Trigonal YCu2Al from first principles

This crystal was modelled from YPd2Al (R-3m) by replacing Pd by Cu.

Structure relaxed by r2SCAN in our DFT code. Relaxed separately: PBEsol (our DFT code).

Computing times, on virtual CPUs of a shared AMD EPYC server
Method | k-points | One run
r2SCAN (our DFT code) | 11×11×11 | 57 s on 1 CPU
PBEsol (our DFT code) | 11×11×11 | 31 s on 1 CPU
MS-B86bl (VASP) | 11×11×11 | not given
SCAN (VASP) | 11×11×11 | not given
HSE06 (our DFT code) | 9×9×9 | 46 s on 6 CPUs
HSEsol (our DFT code) | 9×9×9 | 76 s on 6 CPUs
One run is the wall time to compute the 4-atom cell from scratch, at fixed geometry with those k-points, plus any analysis of its bands, orbitals and charges, which differs between methods.

The plasma energy is the unscreened one, from the bands' slopes on the Fermi surface, which was sampled on a fine grid of its own, and not on the k-mesh. It is not the plasmon's energy, which is shifted by transitions between bands. Among metals that have been measured, Drude fits to optical data mostly come within 10% of such values for simple and noble metals. They are up to about 40% lower for transition metals and their compounds, and lower still for strongly correlated ones. The mean over directions is a root mean square, and can be far from the value in any one direction: here the values in the basal plane and along c differ by a factor of up to 1.6. The resistivity is only the part that phonons cause in a perfect, ordered crystal, by the Boltzmann equation with harmonic phonons and no thermal expansion. In tests, half of 74 compounds measured 1.1 to 2 times r2SCAN's value, or 1.2 to 2.1 times PBEsol's, in part from their defects. A quarter measured more, carbides often several times as much, and a few about a third less than was computed. The mean over directions is the inverse of the mean conductivity, and is near a polycrystal's value.

{"space_group": "R-3m (No. 166, hexagonal axes)", "abc_angstrom": [4.261, 4.261, 13.324], "angles": [90, 90, 120], "sites": [["Al", "3b", 0, 0, 0.5], ["Y", "3a", 0, 0, 0], ["Cu", "6c", 0, 0, 0.2081]]}

At 0 K, r2SCAN finds no imaginary vibration in a supercell of 256 atoms.

Formation energy (eV/atom): r2SCAN gives −0.386, PBEsol gives −0.361
Volume per atom (Å³): r2SCAN gives 17.46, PBEsol gives 16.89
Resistivity from phonons at 300 K (mean over directions), in μΩ cm: r2SCAN gives 12.8, PBEsol gives 14.4
Drude plasma energy (mean over directions), in eV: r2SCAN gives 5.14, PBEsol gives 4.98

It has no band gap in r2SCAN. It has none in HSE06 or HSEsol either.